Relaxed structures: CuInSe2

In CuInSe2, one In atom in 8 was replaced by Sc or Re. All runs used one cell of 32 atoms, in which the atoms and the lattice relaxed.

CuInSe2 (I-42d), relaxed in r2SCANh (our DFT code):
{"group": "I-42d", "cell": {"a": 5.797, "c": 11.659}, "sites": [["Cu", "4a", 0, 0, 0], ["In", "4b", 0, 0, 0.5], ["Se", "8d", 0.2236, 0.75, 0.125]]}

Sc substituting for In in CuInSe2 (I-42d), 1 in 8, relaxed in r2SCAN (our DFT code):
{"group": "I-4", "cell": {"a": 8.204, "c": 23.317}, "sites": [["Cu", "4e", 0, 0, 0.25], ["Cu", "4f", 0, 0.5, 0.5002], ["Cu", "8g", 0.2479, 0.2491, 0.8756], ["In", "2b", 0, 0, 0.5], ["In", "2c", 0, 0.5, 0.25], ["In", "2d", 0, 0.5, 0.75], ["In", "8g", 0.2486, 0.2495, 0.6252], ["Sc", "2a", 0, 0, 0], ["Se", "8g", 0.0121, 0.2617, 0.9382], ["Se", "8g", 0.0141, 0.7648, 0.1875], ["Se", "8g", 0.0152, 0.2647, 0.4375], ["Se", "8g", 0.0163, 0.7648, 0.6875]]}

Sc substituting for In in CuInSe2 (I-42d), 1 in 8, relaxed in PBEsol (our DFT code):
{"group": "I-4", "cell": {"a": 8.148, "c": 23.146}, "sites": [["Cu", "4e", 0, 0, 0.2501], ["Cu", "4f", 0, 0.5, 0.5001], ["Cu", "8g", 0.2477, 0.2491, 0.8756], ["In", "2b", 0, 0, 0.5], ["In", "2c", 0, 0.5, 0.25], ["In", "2d", 0, 0.5, 0.75], ["In", "8g", 0.249, 0.2497, 0.625], ["Sc", "2a", 0, 0, 0], ["Se", "8g", 0.0144, 0.2633, 0.9385], ["Se", "8g", 0.0165, 0.7673, 0.1875], ["Se", "8g", 0.0175, 0.2669, 0.4374], ["Se", "8g", 0.0184, 0.7668, 0.6873]]}

Sc substituting for In in CuInSe2 (I-42d), 1 in 8, relaxed in BEEF-vdW (VASP):
{"group": "I-4", "cell": {"a": 8.37, "c": 23.776}, "sites": [["Cu", "4e", 0, 0, 0.2504], ["Cu", "4f", 0, 0.5, 0], ["Cu", "8g", 0.2471, 0.2487, 0.8759], ["In", "2b", 0, 0, 0.5], ["In", "2c", 0, 0.5, 0.25], ["In", "2d", 0, 0.5, 0.75], ["In", "8g", 0.2493, 0.2497, 0.625], ["Sc", "2a", 0, 0, 0], ["Se", "8g", 0.0112, 0.2594, 0.9389], ["Se", "8g", 0.014, 0.7648, 0.1876], ["Se", "8g", 0.0149, 0.2643, 0.4374], ["Se", "8g", 0.0158, 0.7638, 0.6871]]}

Sc substituting for In in CuInSe2 (I-42d), 1 in 8, relaxed in r2SCANh (our DFT code):
{"group": "I-4", "cell": {"a": 8.192, "c": 23.328}, "sites": [["Cu", "4e", 0, 0, 0.2497], ["Cu", "4f", 0, 0.5, 0.5002], ["Cu", "8g", 0.2485, 0.2497, 0.8754], ["In", "2b", 0, 0, 0.5], ["In", "2c", 0, 0.5, 0.25], ["In", "2d", 0, 0.5, 0.75], ["In", "8g", 0.2486, 0.2493, 0.6252], ["Sc", "2a", 0, 0, 0], ["Se", "8g", 0.0107, 0.2606, 0.9379], ["Se", "8g", 0.0127, 0.763, 0.1874], ["Se", "8g", 0.0136, 0.2631, 0.4375], ["Se", "8g", 0.0145, 0.7635, 0.6876]]}

Sc substituting for In in CuInSe2 (I-42d), 1 in 8, relaxed in HSE06 (our DFT code):
{"group": "I-4", "cell": {"a": 8.242, "c": 23.43}, "sites": [["Cu", "4e", 0, 0, 0.2497], ["Cu", "4f", 0, 0.5, 0.5001], ["Cu", "8g", 0.2486, 0.25, 0.8754], ["In", "2b", 0, 0, 0.5], ["In", "2c", 0, 0.5, 0.25], ["In", "2d", 0, 0.5, 0.75], ["In", "8g", 0.2488, 0.2492, 0.6252], ["Sc", "2a", 0, 0, 0], ["Se", "8g", 0.009, 0.259, 0.9379], ["Se", "8g", 0.0112, 0.7613, 0.1874], ["Se", "8g", 0.012, 0.2614, 0.4375], ["Se", "8g", 0.0126, 0.7618, 0.6876]]}

Re substituting for In in CuInSe2 (I-42d), 1 in 8, relaxed in r2SCAN (our DFT code):
{"group": "I-4", "cell": {"a": 8.159, "c": 23.223}, "sites": [["Cu", "4e", 0, 0, 0.2522], ["Cu", "4f", 0, 0.5, 0.5014], ["Cu", "8g", 0.2442, 0.2451, 0.8768], ["In", "2b", 0, 0, 0.5], ["In", "2c", 0, 0.5, 0.25], ["In", "2d", 0, 0.5, 0.75], ["In", "8g", 0.2451, 0.7497, 0.8762], ["Re", "2a", 0, 0, 0], ["Se", "8g", 0.014, 0.7671, 0.188], ["Se", "8g", 0.0146, 0.2657, 0.4376], ["Se", "8g", 0.0162, 0.2472, 0.9434], ["Se", "8g", 0.0192, 0.762, 0.6856]]}

Re substituting for In in CuInSe2 (I-42d), 1 in 8, relaxed in PBEsol (our DFT code):
{"group": "I-4", "cell": {"a": 8.101, "c": 23.078}, "sites": [["Cu", "4e", 0, 0, 0.2524], ["Cu", "4f", 0, 0.5, 0.5019], ["Cu", "8g", 0.2439, 0.7542, 0.1233], ["In", "2b", 0, 0, 0.5], ["In", "2c", 0, 0.5, 0.25], ["In", "2d", 0, 0.5, 0.75], ["In", "8g", 0.2446, 0.7487, 0.8762], ["Re", "2a", 0, 0, 0], ["Se", "8g", 0.0155, 0.7696, 0.1882], ["Se", "8g", 0.0161, 0.2683, 0.4378], ["Se", "8g", 0.0196, 0.247, 0.9438], ["Se", "8g", 0.0227, 0.7642, 0.6855]]}

Re substituting for In in CuInSe2 (I-42d), 1 in 8, relaxed in BEEF-vdW (VASP):
{"group": "I-4", "cell": {"a": 8.328, "c": 23.731}, "sites": [["Cu", "4e", 0, 0, 0.2527], ["Cu", "4f", 0, 0.5, 0.5006], ["Cu", "8g", 0.244, 0.7541, 0.1235], ["In", "2b", 0, 0, 0.5], ["In", "2c", 0, 0.5, 0.25], ["In", "2d", 0, 0.5, 0.75], ["In", "8g", 0.2448, 0.7501, 0.8761], ["Re", "2a", 0, 0, 0], ["Se", "8g", 0.0136, 0.767, 0.1883], ["Se", "8g", 0.014, 0.2648, 0.4376], ["Se", "8g", 0.0166, 0.2435, 0.9441], ["Se", "8g", 0.0192, 0.761, 0.6854]]}

Re substituting for In in CuInSe2 (I-42d), 1 in 8, relaxed in r2SCAN+D3(BJ) (our DFT code):
{"group": "I-4", "cell": {"a": 8.111, "c": 23.094}, "sites": [["Cu", "4e", 0, 0, 0.2522], ["Cu", "4f", 0, 0.5, 0.5017], ["Cu", "8g", 0.2443, 0.2451, 0.8769], ["In", "2b", 0, 0, 0.5], ["In", "2c", 0, 0.5, 0.25], ["In", "2d", 0, 0.5, 0.75], ["In", "8g", 0.2451, 0.7494, 0.8762], ["Re", "2a", 0, 0, 0], ["Se", "8g", 0.0141, 0.7674, 0.188], ["Se", "8g", 0.0148, 0.2661, 0.4376], ["Se", "8g", 0.0166, 0.2479, 0.9433], ["Se", "8g", 0.0197, 0.7624, 0.6856]]}

Re substituting for In in CuInSe2 (I-42d), 1 in 8, relaxed in r2SCANh (our DFT code):
{"group": "I-4", "cell": {"a": 8.149, "c": 23.2}, "sites": [["Cu", "4e", 0, 0, 0.2522], ["Cu", "4f", 0, 0.5, 0.5016], ["Cu", "8g", 0.2445, 0.246, 0.8768], ["In", "2b", 0, 0, 0.5], ["In", "2c", 0, 0.5, 0.25], ["In", "2d", 0, 0.5, 0.75], ["In", "8g", 0.2459, 0.7506, 0.8762], ["Re", "2a", 0, 0, 0], ["Se", "8g", 0.0129, 0.7654, 0.188], ["Se", "8g", 0.0133, 0.2642, 0.4376], ["Se", "8g", 0.014, 0.2469, 0.9429], ["Se", "8g", 0.0164, 0.7605, 0.6856]]}

Re substituting for In in CuInSe2 (I-42d), 1 in 8, relaxed in HSE06 (our DFT code):
{"group": "I-4", "cell": {"a": 8.199, "c": 23.297}, "sites": [["Cu", "4e", 0, 0, 0.2522], ["Cu", "4f", 0, 0.5, 0.5013], ["Cu", "8g", 0.245, 0.2462, 0.8767], ["In", "2b", 0, 0, 0.5], ["In", "2c", 0, 0.5, 0.25], ["In", "2d", 0, 0.5, 0.75], ["In", "8g", 0.246, 0.7511, 0.8762], ["Re", "2a", 0, 0, 0], ["Se", "8g", 0.0115, 0.7637, 0.188], ["Se", "8g", 0.0117, 0.2625, 0.4376], ["Se", "8g", 0.012, 0.2454, 0.9429], ["Se", "8g", 0.0142, 0.7588, 0.6856]]}
